Computed properties of In2AlGaSe3Te (Pm)

This crystal was derived from In2Ga2Se3Te (Pm; itself made from InSe by substitution) by replacing 50% of the Ga by Al in an ordered pattern.

How was it computed?
We optimised the atoms and lattice with plane-wave r2SCAN+D3(BJ) in VASP, keeping the symmetry. For comparison we relaxed it with the hybrid HSE06+D3(BJ) (VASP).

Computing times, on virtual CPUs of a shared Intel Xeon server
Method | k-points | One run
r2SCAN+D3(BJ) (VASP) | 4×6×3 | not given
r2SCAN+D3(BJ) (GPAW) | 4×6×3 | 6.1 min on 2 CPUs
rSCAN (GPAW) | 4×6×3 | 5.4 min on 2 CPUs
HSE06+D3(BJ) (VASP) | 3×4×2 | not given
One run is the wall time to compute the 8-atom cell from scratch, at fixed geometry with those k-points, plus any analysis of its bands, orbitals and charges, which differs between methods. Semilocal runs correct the energies, forces and stresses of HSE06+D3(BJ) (VASP) for a coarse k-mesh, and a single run's time leaves them out.

Spin-orbit coupling is left out of the properties listed below, though the crystal holds Te. HSE06+D3(BJ) (VASP): In tests on layered crystals, this functional made a layer's own lattice about 1% too small, and put the layers about 3% too close. The HSE06+D3(BJ) k-mesh is coarse, which can put its gap about 0.05 eV off.

Where are the atoms?
{"space_group": "Pm (No. 6)", "abc_angstrom": [6.835, 3.93, 8.809], "angles": [90, 105.04, 90], "sites": [["Al", "1a", 0.1136, 0, 0.3527], ["Ga", "1b", 0.4993, 0.5, 0.9948], ["Se", "1a", 0.623, 0, 0.8766], ["Se", "1a", 0.8278, 0, 0.467], ["Se", "1b", 0.3176, 0.5, 0.4643], ["In", "1a", 0.0114, 0, 0.0403], ["In", "1b", 0.6065, 0.5, 0.3034], ["Te", "1b", 0.1162, 0.5, 0.8471]]}

What does the calculation predict?
Property | r2SCAN+D3(BJ) | HSE06+D3(BJ)
Band gap (eV) | 1.12 | 1.40
Formation energy (eV/atom) | −0.627 | −0.581
Volume per atom (Å³) | 28.56 | 27.02
Bulk modulus (GPa) | 26 | n/a

In r2SCAN+D3(BJ) the gap is direct. LDA+SOC in the program GPAW disagrees on the band gap, giving 0.42 eV. Rev-vdW-DF2 in the program VASP disagrees on the band gap, giving 0.49 eV. The hybrid LC-ωPBE in the program VASP has no result, as it failed a test of convergence.

What is known of its stability?
At 0 K, rev-vdW-DF2 in the program VASP finds no imaginary vibration at the zone centre. Its r2SCAN+D3(BJ) energy of mixing from In2Ga2Se3Te and In2Al2Se3Te in the Pm structure is −4 meV/atom.